Crystal record: Gd6Fe7Pt16 (Fm-3m)

The starting structure is that of Sc6Rh7Ga16 (Fm-3m), with Sc replaced by Gd, Ga replaced by Pt, and Rh replaced by Fe.

Method
VASP relaxed the atoms and the lattice in PBE+U, with PBE PAW potentials (Fe_pv, Gd, Pt), a 520 eV cutoff, Gaussian smearing of 0.1 eV, U = 6 eV on Gd f and 4×4×4 k-points along the computed cell's own vectors. The spins are collinear and spin–orbit coupling is left out, so no moment has an orbital part. An atom's moment is the part within a sphere round it, so the atoms' moments needn't add up to the cell's. In a test, such moments on V to Ni lay typically 0.2 to 0.4 μB from measured ordered moments. In a test, a search of spin orders like the one below ended with antiparallel spins for three in four known antiferromagnets, and with parallel ones for seven in eight ferromagnets.

Computing times, on virtual CPUs of a shared Intel Xeon server
Method | k-points | Work | Runs | Total CPU time
PBE+U (VASP) | 4×4×4 | 1 cell of 29 atoms, relaxed | 6 | 48 h
A total includes any relaxation, mostly from another method's geometry, and further runs for band edges, spin states, other properties or references, whose cells and meshes can differ.

The PBE+U formation energy is against the pure elements, each relaxed by the same method, and has no fitted corrections. In a test on known compounds, such values lay typically 0.05 eV per atom from measured enthalpies, and over 0.18 in one case of ten. It doesn't show whether the crystal is stable against other compounds.

Results
Property | Method and value
Net spin moment of the 29-atom cell | PBE+U gives 28.99 μB
Formation energy | PBE+U gives −0.668 eV/atom
Volume | PBE+U gives 17.49 Å³ per atom

In PBE+U the state given has antiparallel spins that don't cancel, and no gap or one of under 0.1 eV. Its spins started with sizes of 3 μB on Fe and 7 μB on Gd. The crystal was first relaxed from a start with the spin of Gd opposed to those of the 3d metals, and two other patterns of signs were then tried at that geometry. The lower lay 75 meV per atom of Fe or Gd below the first state, so it was relaxed in its turn and is the one given. The first had antiparallel spins that don't cancel, with a net moment of 24.49 μB for this cell. An order that wasn't tried may lie lower. The relaxation kept the symmetry of the atoms and their starting spins. Any distortions of under 0.02 Å were then averaged out.

Structure
The crystal is cubic, Fm-3m (No. 225), with a = 12.659 Å. These and the sites are of the conventional cell, and the computed one has 29 atoms.

Element | Site | Position | Spin moment in PBE+U (μB)
Fe | 4a | 0, 0, 0 | 3.13
Fe | 24d | 0, 1/4, 1/4 | −2.92
Gd | 24e | 0, 0, 0.2893 | 6.97
Pt | 32f | 0.1188, 0.1188, 0.1188 | −0.03
Pt | 32f | 0.1663, 0.1663, 0.3337 | −0.13